Cu2HgSnSeS3 (Cm)

This crystal was built from Cu2HgSnSe4 (I-42m) by replacing 75% of the Se by S in an ordered pattern.

VASP relaxed the cell in r2SCAN, with PBE PAW potentials (S, Cu, Se, Sn_d, Hg), a 500 eV cutoff, Gaussian smearing of 0.02 eV. A copy was also relaxed with the hybrid HSE06 (VASP) and PBEsol (GPAW).

Computing times, on virtual CPUs of a shared AMD EPYC server
Method | k-points | One run
r2SCAN (VASP) | 6×6×6 | not given
PBEsol (GPAW) | 6×6×6 | 3.2 min on 4 CPUs
LAK (VASP) | 6×6×6 | not given
HSE12 (VASP) | 4×4×4 | not given
HSE06 (VASP) | 3×3×3 | not given
One run is the wall time to compute the 8-atom cell from scratch, at fixed geometry with those k-points, plus any analysis of its bands, orbitals and charges, which differs between methods. Semilocal runs correct the energies, forces and stresses of HSE06 (VASP) for a coarse k-mesh, and a single run's time leaves them out.

Spin-orbit coupling is left out of the properties listed below, though the crystal holds Hg. The formation energy's elemental references include the S8 molecule. The HSE06 k-mesh is coarse, which can put its gap about 0.1 eV off.

data_Cu2HgSnSeS3
_symmetry_space_group_name_H-M 'Cm'
_symmetry_Int_Tables_number 8
_cell_length_a 7.998
_cell_length_b 8.001
_cell_length_c 6.811
_cell_angle_alpha 90
_cell_angle_beta 125.61
_cell_angle_gamma 90
loop_
_atom_site_label
_atom_site_fract_x
_atom_site_fract_y
_atom_site_fract_z
Cu1 0.4932 0.2353 0.4898
S1 0.1424 0.261 0.2845
Se1 0.1159 0 0.7131
S2 0.6039 0 0.7242
Sn1 0.5081 0 0.0064
Hg1 0.0008 0 0.0078

Cu has 3 S at 2.29 to 2.31 and 1 Se at 2.45 Å; Sn has 3 S at 2.45 to 2.46 and 1 Se at 2.56 Å; Hg has 3 S at 2.58 to 2.59 and 1 Se at 2.65 Å.

At 0 K, the machine-learned potential MACE-MPA-0 finds no imaginary vibration in a supercell of 64 atoms.

Property | r2SCAN | HSE06 | PBEsol
Band gap (eV) | 0.04 | 0.76 | 0.00
Formation energy (eV/atom) | −0.374 | −0.391 | −0.327
Volume per atom (Å³) | 22.15 | 22.36 | 21.75
Harmonic-mean electron mass (m_e) | n/a | 0.104 | n/a
Harmonic-mean hole mass (m_e) | n/a | 0.27 | n/a

The r2SCAN gap is so narrow that the bands may be crossed or inverted.